Relaxed structures: GeSi15

Biaxial strain was applied to GeSi15 in the (010) plane. Positive strain is tensile. Indices refer to the conventional cell of the ordered crystal (Amm2). On the cubic axes of the simpler crystal in which Si and Ge aren't told apart, (010) is of the type {110}. The atoms and the rest of the lattice relaxed, so that the only stress is the imposed one.

GeSi15 (Amm2), -0.8% biaxial strain in the (010) plane, relaxed in PBEsol (GPAW):
{"group": "Amm2", "cell": {"a": 3.831, "b": 7.755, "c": 21.601}, "sites": [["Ge", "2b", 0.5, 0, 0.2502], ["Si", "2a", 0, 0, 0.1851], ["Si", "2a", 0, 0, 0.4368], ["Si", "2a", 0, 0, 0.6875], ["Si", "2a", 0, 0, 0.9383], ["Si", "2b", 0.5, 0, 0.0009], ["Si", "2b", 0.5, 0, 0.4995], ["Si", "2b", 0.5, 0, 0.7503], ["Si", "4d", 0, 0.2483, 0.6247], ["Si", "4d", 0, 0.2485, 0.8758], ["Si", "4e", 0.5, 0.2463, 0.8133], ["Si", "4e", 0.5, 0.2486, 0.562]]}

GeSi15 (Amm2), -1.6% biaxial strain in the (010) plane, relaxed in PBEsol (GPAW):
{"group": "Amm2", "cell": {"a": 3.8, "b": 7.792, "c": 21.426}, "sites": [["Ge", "2b", 0.5, 0, 0.2505], ["Si", "2a", 0, 0, 0.1848], ["Si", "2a", 0, 0, 0.4366], ["Si", "2a", 0, 0, 0.6872], ["Si", "2a", 0, 0, 0.9381], ["Si", "2b", 0.5, 0, 0.0012], ["Si", "2b", 0.5, 0, 0.4998], ["Si", "2b", 0.5, 0, 0.7505], ["Si", "4d", 0, 0.2484, 0.6249], ["Si", "4d", 0, 0.2485, 0.876], ["Si", "4e", 0.5, 0.2463, 0.8131], ["Si", "4e", 0.5, 0.2487, 0.5618]]}

GeSi15 (Amm2), -2.4% biaxial strain in the (010) plane, relaxed in PBEsol (GPAW):
{"group": "Amm2", "cell": {"a": 3.769, "b": 7.84, "c": 21.252}, "sites": [["Ge", "2b", 0.5, 0, 0.2509], ["Si", "2a", 0, 0, 0.1844], ["Si", "2a", 0, 0, 0.4362], ["Si", "2a", 0, 0, 0.6868], ["Si", "2a", 0, 0, 0.9377], ["Si", "2b", 0.5, 0, 0.0015], ["Si", "2b", 0.5, 0, 0.5001], ["Si", "2b", 0.5, 0, 0.7508], ["Si", "4d", 0, 0.2484, 0.6252], ["Si", "4d", 0, 0.2485, 0.8764], ["Si", "4e", 0.5, 0.2463, 0.8127], ["Si", "4e", 0.5, 0.2487, 0.5614]]}

GeSi15 (Amm2), -2.4% biaxial strain in the (010) plane, other dimensions held, relaxed in PBEsol (GPAW):
{"group": "Amm2", "cell": {"a": 3.769, "b": 7.721, "c": 21.252}, "sites": [["Ge", "2b", 0.5, 0, 0.2505], ["Si", "2a", 0, 0, 0.1848], ["Si", "2a", 0, 0, 0.4365], ["Si", "2a", 0, 0, 0.6872], ["Si", "2a", 0, 0, 0.9381], ["Si", "2b", 0.5, 0, 0.0012], ["Si", "2b", 0.5, 0, 0.4997], ["Si", "2b", 0.5, 0, 0.7505], ["Si", "4d", 0, 0.2483, 0.6249], ["Si", "4d", 0, 0.2484, 0.876], ["Si", "4e", 0.5, 0.2463, 0.8131], ["Si", "4e", 0.5, 0.2486, 0.5617]]}
